Crystal record: Sr2CdTeS6 (I4/m)

Sr2CdTeS6 was built from Sr2CdWS6 (I4/m; itself made from Sr2ZnMoO6 by substitution) by replacing W by Te.

PBEsol: plane-wave DFT (Quantum ESPRESSO), gave the structure
PET-OMat-S: machine-learned potential, relaxed for itself

Computing times, on virtual CPUs of a shared AMD EPYC server
Method | k-points | One run
PBEsol (Quantum ESPRESSO) | 7×7×7 | 3.3 min on 8 CPUs
rSCAN (VASP) | 7×7×7 | not given
PET-OMat-S | n/a | under 1 s on 1 CPU
One run is the wall time to compute the 10-atom cell from scratch, at fixed geometry with those k-points, plus any analysis of its bands, orbitals and charges, which differs between methods.

A machine-learned potential finds that this structure, once disturbed, distorts and gains at least 116 meV per atom. The formation energy's elemental references include the S8 molecule. The density of states is a broadened average over interpolated bands, and can be 20% or more from the value at the Fermi level itself.

The crystal is tetragonal, I4/m (No. 87), with a = 6.624 Å, c = 11.023 Å. Its sites are S 8h (0.128, 0.371, 0), 4e (0, 0, 0.2413); Sr 4d (0, 1/2, 1/4); Cd 2b (0, 0, 1/2); Te 2a (0, 0, 0).

Property | Method and value
Formation energy (eV/atom) | PBEsol gives −0.832, PET-OMat-S gives −0.768
Volume per atom (Å³) | PBEsol gives 24.18, PET-OMat-S gives 25.67
Density of states at E_F (states/eV per atom) | PBEsol gives 0.18

It has no band gap in PBEsol, and the states at the Fermi level are mainly S p.

At 0 K, PET-OMat-S finds it unstable, with imaginary vibration at the zone centre (down to 150i cm⁻¹).